YTeS (Cm)

This crystal was modelled from YS2 (C2/m) by replacing 50% of the S by Se in an ordered pattern, then replacing Se by Te.

The geometry is from HSE06 (our DFT code, 420 eV cutoff) under symmetry constraints. Single-point runs followed with r2SCAN+rVV10 (VASP). Values from r2SCAN (our DFT code) and the machine-learned potential MACE-MPA-0 follow a separate relaxation.

Computing times, on virtual CPUs of a shared AMD EPYC server
Method | k-points | One run
HSE06 (our DFT code) | 7×7×4 | 1.9 min on 4 CPUs
HSE06 (VASP) | 4×4×3 | not given
r2SCAN (our DFT code) | 7×7×4 | 72 s on 1 CPU
r2SCAN+rVV10 (VASP) | 7×7×4 | not given
SCAN+rVV10 (VASP) | 7×7×4 | not given
B1WC (VASP) | 4×4×2 | not given
MACE-MPA-0 | n/a | under 1 s on 1 CPU
One run is the wall time to compute the 6-atom cell from scratch, at fixed geometry with those k-points, plus any analysis of its bands, orbitals and charges, which differs between methods. Semilocal runs correct the energies, forces and stresses of HSE06 (VASP) for a coarse k-mesh, and a single run's time leaves them out.

Spin-orbit coupling is left out of the properties listed below, though the crystal holds Te. The formation energy's elemental references include the S8 molecule.

Monoclinic, Cm (No. 8), with a = 10.199 Å, b = 4.705 Å, c = 7.217 Å, β = 92.3°
S 2a (0.8429, 0, 0.149), 2a (0.3868, 0, 0.577)
Te 2a (0.1226, 0, 0.846), 2a (0.5948, 0, 0.416)
Y 2a (0.8130, 0, 0.774), 2a (0.2398, 0, 0.238)

Property | Method and value
Band gap (eV) | HSE06 gives 1.87, r2SCAN gives 1.42, r2SCAN+rVV10 gives 1.41
Formation energy (eV/atom) | HSE06 gives −1.571, r2SCAN gives −1.611, MACE-MPA-0 gives −1.384
Volume per atom (Å³) | HSE06 gives 28.84, r2SCAN gives 29.04, MACE-MPA-0 gives 29.37
Bulk modulus (GPa) | MACE-MPA-0 gives 48
Shear modulus (GPa) | MACE-MPA-0 gives 20
Debye temperature from elasticity (K) | MACE-MPA-0 gives 224
Highest TO phonon at Γ (cm⁻¹) | MACE-MPA-0 gives 287

In HSE06 the gap is nearly direct.

At 0 K, PBEsol in our DFT code finds no imaginary vibration at the zone centre.